Li2PbIn (P4/mmm)

This crystal was built from Li2PbSn (Pmm2; itself made from MgPb by substitution) by replacing Sn by In.

PBE: plane-wave DFT (VASP), gave the structure
PET-OMAD-S: machine-learned potential, relaxed for itself
SCAN: meta-GGA DFT (VASP), relaxed for itself
PBE+D3: plane-wave DFT (GPAW), relaxed for itself

Computing times, on virtual CPUs of a shared server
Method | k-points | One run
PBE (VASP) | 10×7×7 | not given
PBE+D3 (GPAW) | 10×7×7 | 40 s on 2 CPUs
SCAN (VASP) | 10×7×7 | not given
PET-OMAD-S | n/a | under 1 s on 1 CPU
One run is the wall time to compute the 4-atom cell from scratch, at fixed geometry with those k-points, plus any analysis of its bands, orbitals and charges, which differs between methods.

The density of states is a broadened average over interpolated bands, and can be 20% or more from the value at the Fermi level itself. The Fermi velocity is from interpolated bands, which at times puts it 10 to 20% too low. A review of the runs doubts the density of states and mean Fermi velocity, as the k-mesh, or the interpolation on it, may be too coarse.

Property | Method and value
Formation energy (eV/atom) | PBE gives −0.285, PET-OMAD-S gives −0.297, PBE+D3 gives −0.337
Volume per atom (Å³) | PBE gives 21.29, PET-OMAD-S gives 20.20, SCAN gives 20.43, PBE+D3 gives 20.18
Bulk modulus (GPa) | PET-OMAD-S gives 33
Density of states at E_F (states/eV per atom) | PBE gives 0.32, SCAN gives 0.27, PBE+D3 gives 0.30
Shear modulus (GPa) | PET-OMAD-S gives 16
Debye temperature from elasticity (K) | PET-OMAD-S gives 188
Highest phonon at Γ (cm⁻¹) | PBE gives 280, PET-OMAD-S gives 295
Mean Fermi velocity (10⁵ m/s) | PBE gives 9.1, SCAN gives 10.2, PBE+D3 gives 9.4

It has no band gap in PBE, and the states at the Fermi level are mainly In p and Pb p.

At 0 K, PBE finds it unstable, with imaginary vibration at the zone centre (down to 35i cm⁻¹).

The crystal is tetragonal, P4/mmm (No. 123), with a = 5.020 Å, c = 3.379 Å. Its sites are Li 2e (0, 1/2, 1/2); In 1a (0, 0, 0); Pb 1c (1/2, 1/2, 0).